Relaxed structures: Zn2CdS3

Films of Zn2CdS3 with (110) faces were cut to different thicknesses. Each has the bulk's composition, and bare surfaces. Indices refer to the conventional cell of the ordered crystal (Cmc21). The in-plane lattice was held at the bulk's, and all atoms relaxed.

Zn2CdS3 (Cmc21), relaxed in r2SCAN (VASP):
{"group": "Cmc2_1", "cell": {"a": 11.769, "b": 6.799, "c": 6.397}, "sites": [["Cd", "4a", 0, 0.3263, 0.4974], ["S", "4a", 0, 0.3115, 0.8958], ["S", "8b", 0.1783, 0.1553, 0.3656], ["Zn", "8b", 0.1698, 0.1636, 0.0004]]}

The (110) surface of Zn2CdS3 (Cmc21), 5.8 Å film, relaxed in r2SCAN (VASP):
12
Lattice="6.7958 0 0 0 6.3972 0 0 0 16.8985" pbc="T T F"
S 5.388 0.925 6.418
S 1.176 3.87 6.447
Cd 0.782 6.272 6.818
Zn 5.922 3.05 6.896
S 4.482 4.143 8.331
Zn 4.53 0.132 8.447
Zn 2.258 3.331 8.452
S 2.305 0.944 8.567
Zn 0.866 6.248 10.002
Cd 6.006 3.074 10.081
S 5.612 0.672 10.452
S 1.4 4.124 10.481

The (110) surface of Zn2CdS3 (Cmc21), 5.8 Å film, relaxed in PBEsol (GPAW):
12
Lattice="6.7419 0 0 0 6.3545 0 0 0 16.8985" pbc="T T F"
S 5.348 0.913 6.418
S 1.183 3.854 6.447
Zn 5.889 3.027 6.911
Cd 0.763 6.22 6.859
S 4.446 4.118 8.337
Zn 4.502 0.138 8.443
Zn 2.231 3.315 8.455
S 2.287 0.941 8.561
Cd 5.971 3.042 10.04
Zn 0.845 6.204 9.987
S 5.551 0.677 10.452
S 1.385 4.09 10.481

The (110) surface of Zn2CdS3 (Cmc21), 11.7 Å film, relaxed in r2SCAN (VASP):
24
Lattice="6.7958 0 0 0 6.3972 0 0 0 22.7393" pbc="T T F"
S 5.426 0.884 6.341
S 1.157 3.829 6.433
Zn 5.933 2.982 6.945
Cd 0.775 6.212 6.905
Zn 4.512 0.074 8.295
S 4.464 4.106 8.301
Zn 2.274 3.246 8.365
S 2.339 0.897 8.564
S 5.739 0.721 10.223
S 1.292 4.105 10.348
Zn 1.187 0.054 10.429
Cd 5.674 3.277 10.403
Cd 4.508 0.078 12.336
Zn 2.2 3.252 12.311
S 2.095 0.906 12.391
S 4.443 3.92 12.517
S 1.048 4.096 14.175
Zn 1.113 0.047 14.374
S 5.718 0.908 14.439
Zn 5.67 3.273 14.444
Cd 2.611 3.013 15.835
Zn 4.25 6.181 15.794
S 2.23 0.63 16.306
S 4.756 4.082 16.398

The (110) surface of Zn2CdS3 (Cmc21), 11.7 Å film, relaxed in PBEsol (GPAW):
24
Lattice="6.7419 0 0 0 6.3545 0 0 0 22.7393" pbc="T T F"
S 5.388 0.87 6.375
S 1.163 3.815 6.454
Zn 5.901 2.959 6.983
Cd 0.757 6.159 6.97
Zn 4.48 0.075 8.328
S 4.432 4.079 8.332
Zn 2.254 3.228 8.389
S 2.317 0.893 8.583
S 5.685 0.724 10.246
Zn 1.172 0.056 10.438
Cd 5.63 3.25 10.404
S 1.272 4.077 10.355
Cd 4.471 0.072 12.335
Zn 2.187 3.233 12.301
S 2.088 0.9 12.385
S 4.417 3.901 12.494
S 1.043 4.071 14.156
Zn 1.106 0.05 14.351
S 5.67 0.901 14.407
Zn 5.622 3.252 14.411
Cd 2.603 2.982 15.769
Zn 4.201 6.137 15.756
S 2.197 0.637 16.285
S 4.713 4.047 16.364

The (110) surface of Zn2CdS3 (Cmc21), 17.5 Å film, relaxed in r2SCAN (VASP):
36
Lattice="6.7958 0 0 0 6.3972 0 0 0 28.58" pbc="T T F"
S 5.417 0.854 6.334
S 1.157 3.803 6.415
Zn 5.932 2.954 6.916
Cd 0.768 6.183 6.887
Zn 4.507 0.051 8.295
S 4.465 4.083 8.276
Zn 2.273 3.232 8.353
S 2.332 0.88 8.537
S 5.726 0.695 10.227
S 1.292 4.091 10.336
Zn 1.174 0.04 10.394
Cd 5.681 3.249 10.368
S 2.113 0.907 12.331
Zn 2.206 3.247 12.309
Cd 4.512 0.058 12.372
S 4.441 3.908 12.474
S 1.042 4.104 14.146
Zn 1.105 0.044 14.24
Zn 5.677 3.243 14.34
S 5.74 0.905 14.434
S 2.34 0.709 16.106
Cd 2.269 3.256 16.208
S 4.669 4.106 16.249
Zn 4.576 0.049 16.271
Cd 1.101 0.05 18.212
S 5.489 0.892 18.244
Zn 5.607 3.238 18.186
S 1.056 3.893 18.353
S 4.449 4.078 20.043
Zn 4.509 0.034 20.227
S 2.316 0.884 20.304
Zn 2.274 3.249 20.285
Cd 6.013 2.984 21.693
Zn 0.849 6.153 21.664
S 5.624 0.604 22.165
S 1.364 4.053 22.246

The (110) surface of Zn2CdS3 (Cmc21), 17.5 Å film, relaxed in PBEsol (GPAW):
36
Lattice="6.7419 0 0 0 6.3545 0 0 0 28.58" pbc="T T F"
S 5.384 0.851 6.378
S 1.164 3.794 6.454
Zn 5.901 2.94 6.979
Cd 0.755 6.139 6.958
Zn 4.482 0.057 8.336
S 4.431 4.061 8.326
Zn 2.252 3.211 8.392
S 2.315 0.875 8.568
S 5.679 0.701 10.259
Zn 1.167 0.035 10.414
Cd 5.637 3.226 10.387
S 1.276 4.057 10.362
S 2.103 0.892 12.346
Zn 2.193 3.219 12.323
Cd 4.476 0.052 12.373
S 4.415 3.887 12.471
S 1.045 4.066 14.16
Zn 1.093 0.036 14.252
Zn 5.634 3.213 14.328
S 5.683 0.889 14.42
S 2.313 0.71 16.109
Cd 2.252 3.229 16.207
S 4.625 4.069 16.234
Zn 4.534 0.042 16.257
Cd 1.091 0.049 18.193
S 5.452 0.88 18.218
Zn 5.561 3.212 18.166
S 1.049 3.878 18.321
S 4.412 4.052 20.012
Zn 4.475 0.034 20.188
Zn 2.245 3.235 20.244
S 2.297 0.884 20.254
Cd 5.972 2.962 21.622
Zn 0.827 6.118 21.601
S 5.564 0.617 22.126
S 1.343 4.028 22.202
